Crystal record: Ti2Rh2ZnCu (C2/m)

This crystal was derived from TiRhZn (Cmcm) by replacing 50% of the Zn by Cu in an ordered pattern.

How was it computed?
r2SCAN: meta-GGA DFT (VASP), gave the structure
PBEsol: plane-wave DFT (VASP), relaxed for itself
PET-OMat-S: machine-learned potential, relaxed for itself

Computing times, on virtual CPUs of a shared Intel Xeon server
Method | k-points | One run
r2SCAN (VASP) | 11×11×8 | not given
r2SCAN (GPAW) | 11×11×8 | 8.5 min on 8 CPUs
PBEsol (VASP) | 11×11×8 | not given
rMS-RPBEl (VASP) | 11×11×8 | not given
PET-OMat-S | n/a | under 1 s on 1 CPU
One run is the wall time to compute the 6-atom cell from scratch, at fixed geometry with those k-points, plus any analysis of its bands, orbitals and charges, which differs between methods.

A machine-learned potential finds that this structure, once disturbed, distorts and gains at least 31 meV per atom. The density of states is a broadened average over interpolated bands, and can be 20% or more from the value at the Fermi level itself.

Where are the atoms?
The crystal is monoclinic (C2/m). Its primitive cell in POSCAR format:
Ti2Rh2ZnCu
1.0
2.0917 -4.2227 0.0295
2.0917 4.2227 -0.0295
0 -0.036 4.9545
Ti Cu Zn Rh
2 1 1 2
Direct
0.7108 0.2892 0.2444
0.2892 0.7108 0.7556
0 0 0
0 0 0.5
0.3924 0.6076 0.2523
0.6076 0.3924 0.7477

What does the calculation predict?
Formation energy (eV/atom): r2SCAN gives −0.559, PBEsol gives −0.503, PET-OMat-S gives −0.515
Volume per atom (Å³): r2SCAN gives 14.59, PBEsol gives 14.29, PET-OMat-S gives 14.74
Bulk modulus (GPa): PET-OMat-S gives 154
Density of states within 0.4 eV of E_F (states/eV per atom): r2SCAN gives 0.61, PBEsol gives 0.65

It has no band gap in r2SCAN.

What is known of its stability?
At 0 K, PET-OMat-S finds it unstable, with imaginary vibration in a supercell of 48 atoms (down to 30i cm⁻¹).